Relaxed structures: AuAg5Te8

One point defect at a time was put into AuAg5Te8: Ag vacancy (next to 4 Te); Ag interstitial; Au interstitial. The perfect cell has 28 atoms. Its lattice was held, and the atoms relaxed.

AuAg5Te8 (I-4), relaxed in r2SCAN:
{"group": "I-4", "cell": {"a": 9.47, "c": 9.45}, "sites": [["Ag", "2a", 0, 0, 0], ["Ag", "8g", 0.0165, 0.6564, 0.4257], ["Au", "2d", 0, 0.5, 0.75], ["Te", "8g", 0.1023, 0.7645, 0.1605], ["Te", "8g", 0.1035, 0.7542, 0.6833]]}

A neutral Ag vacancy (next to 4 Te) in AuAg5Te8 (I-4), 28-atom cell, relaxed in r2SCAN:
{"group": "P-4", "cell": {"a": 9.47, "c": 9.45}, "sites": [["Ag", "1d", 0.5, 0.5, 0.5], ["Ag", "4h", 0.0221, 0.66, 0.4322], ["Ag", "4h", 0.1528, 0.483, 0.0825], ["Au", "2g", 0, 0.5, 0.7662], ["Te", "4h", 0.1003, 0.755, 0.6953], ["Te", "4h", 0.1059, 0.7651, 0.1697], ["Te", "4h", 0.2581, 0.3981, 0.8248], ["Te", "4h", 0.2613, 0.3924, 0.3484]]}

A neutral Ag vacancy (next to 4 Te) in AuAg5Te8 (I-4), 28-atom cell, relaxed in PBEsol:
{"group": "P-4", "cell": {"a": 9.161, "c": 9.337}, "sites": [["Ag", "1d", 0.5, 0.5, 0.5], ["Ag", "4h", 0.0295, 0.6552, 0.4474], ["Ag", "4h", 0.155, 0.4808, 0.0745], ["Au", "2g", 0, 0.5, 0.7712], ["Te", "4h", 0.0924, 0.7702, 0.7077], ["Te", "4h", 0.1033, 0.7656, 0.1824], ["Te", "4h", 0.2552, 0.3994, 0.3459], ["Te", "4h", 0.2729, 0.4073, 0.8175]]}

A neutral Ag interstitial in AuAg5Te8 (I-4), 28-atom cell, relaxed in r2SCAN:
{"group": "P-4", "cell": {"a": 9.47, "c": 9.45}, "sites": [["Ag", "1a", 0, 0, 0], ["Ag", "1b", 0, 0, 0.5], ["Ag", "1d", 0.5, 0.5, 0.5], ["Ag", "4h", 0.0241, 0.6558, 0.4279], ["Ag", "4h", 0.1551, 0.4813, 0.0726], ["Au", "2g", 0, 0.5, 0.7486], ["Te", "4h", 0.1048, 0.7631, 0.1593], ["Te", "4h", 0.1049, 0.7609, 0.6849], ["Te", "4h", 0.2567, 0.3997, 0.8164], ["Te", "4h", 0.2571, 0.4014, 0.3432]]}

A neutral Ag interstitial in AuAg5Te8 (I-4), 28-atom cell, relaxed in PBEsol:
{"group": "P-4", "cell": {"a": 9.161, "c": 9.337}, "sites": [["Ag", "1a", 0, 0, 0], ["Ag", "1b", 0, 0, 0.5], ["Ag", "1d", 0.5, 0.5, 0.5], ["Ag", "4h", 0.0275, 0.6552, 0.437], ["Ag", "4h", 0.1529, 0.4748, 0.0655], ["Au", "2g", 0, 0.5, 0.7463], ["Te", "4h", 0.0993, 0.7611, 0.1629], ["Te", "4h", 0.0999, 0.773, 0.6944], ["Te", "4h", 0.2568, 0.4091, 0.3395], ["Te", "4h", 0.2695, 0.407, 0.8104]]}

A neutral Au interstitial in AuAg5Te8 (I-4), 28-atom cell, relaxed in r2SCAN:
{"group": "P-4", "cell": {"a": 9.47, "c": 9.45}, "sites": [["Ag", "1a", 0, 0, 0], ["Ag", "1d", 0.5, 0.5, 0.5], ["Ag", "4h", 0.0255, 0.6554, 0.4229], ["Ag", "4h", 0.1558, 0.4808, 0.0715], ["Au", "1b", 0, 0, 0.5], ["Au", "2g", 0, 0.5, 0.7453], ["Te", "4h", 0.1018, 0.7645, 0.6798], ["Te", "4h", 0.1071, 0.7622, 0.1554], ["Te", "4h", 0.2567, 0.4018, 0.8142], ["Te", "4h", 0.2577, 0.3989, 0.3418]]}

A neutral Au interstitial in AuAg5Te8 (I-4), 28-atom cell, relaxed in PBEsol:
{"group": "P-4", "cell": {"a": 9.161, "c": 9.337}, "sites": [["Ag", "1a", 0, 0, 0], ["Ag", "1d", 0.5, 0.5, 0.5], ["Ag", "4h", 0.0285, 0.655, 0.4338], ["Ag", "4h", 0.153, 0.4733, 0.0639], ["Au", "1b", 0, 0, 0.5], ["Au", "2g", 0, 0.5, 0.7393], ["Te", "4h", 0.0968, 0.7765, 0.6916], ["Te", "4h", 0.1005, 0.759, 0.1594], ["Te", "4h", 0.2581, 0.4061, 0.3378], ["Te", "4h", 0.2694, 0.409, 0.8081]]}
